Relaxed structures: MnRh5Se8

One point defect at a time was put into MnRh5Se8: Rh vacancy (6-fold site); H interstitial. The perfect cell has 28 atoms. Its lattice was held, and the atoms relaxed.

A neutral Rh vacancy (6-fold site) in MnRh5Se8 (I-4m2), 28-atom cell, spin-polarized, relaxed in PBEsol:
27
Lattice="0 5.1216 5.1216 0 5.1216 -5.1216 -10.2414 0 0" pbc="T T T"
Se -6.381 3.9 -3.9
Se -1.382 3.815 -3.815
Rh -6.352 6.336 -3.804
Se -8.85 6.487 -3.747
Rh -7.669 2.537 -2.537
Se -1.401 1.403 -1.403
Se -3.788 3.78 -1.41
Se -8.85 8.868 -1.365
Rh -3.856 1.287 -1.287
Rh -1.314 3.866 -1.339
Rh -8.932 6.39 -1.268
Se -6.442 6.439 -1.317
Se -9.072 3.934 -1.184
Se -1.148 6.328 -1.207
Rh -6.352 8.925 -1.214
Se -6.323 1.137 -1.137
Mn -10.232 0.012 -0.012
Mn -5.058 5.059 0.063
Se -1.2 3.979 1.142
Se -3.914 1.225 1.181
Se -9.072 6.305 1.187
Rh -8.978 3.842 1.279
Se -3.788 6.532 1.342
Rh -1.314 6.461 1.256
Se -6.49 3.704 1.417
Rh -2.583 2.581 2.541
Se -3.914 3.941 3.897

A neutral H interstitial in MnRh5Se8 (I-4m2), 28-atom cell, spin-polarized, relaxed in PBEsol:
29
Lattice="0 5.1216 5.1216 0 5.1216 -5.1216 -10.2414 0 0" pbc="T T T"
Se -6.314 3.953 -3.927
Rh -3.85 3.903 -3.816
Rh -7.676 2.573 -2.548
Se -6.499 6.495 -1.353
Se -3.785 3.778 -1.344
Rh -1.309 3.815 -1.307
Rh -8.975 6.398 -1.26
Se -6.314 1.195 -1.169
Rh -3.85 1.305 -1.219
Se -9.079 3.93 -1.191
Se -1.181 6.247 -1.174
Mn -0.003 0.002 0.002
Mn -5.119 5.165 0.043
Se -1.181 3.948 1.125
Se -3.92 1.241 1.241
Se -9.048 6.318 1.197
Rh -6.382 1.293 1.293
Rh -8.975 3.862 1.276
Rh -1.255 6.404 1.282
Se -1.377 8.879 1.348
Se -8.867 1.372 1.372
Se -6.499 3.768 1.373
Se -3.744 6.537 1.416
Rh -2.473 2.684 2.684
H -1.541 3.607 3.607
Se -8.901 3.751 3.751
Se -1.377 6.469 3.757
Rh -6.434 3.852 3.852
Se -4.012 3.976 3.976
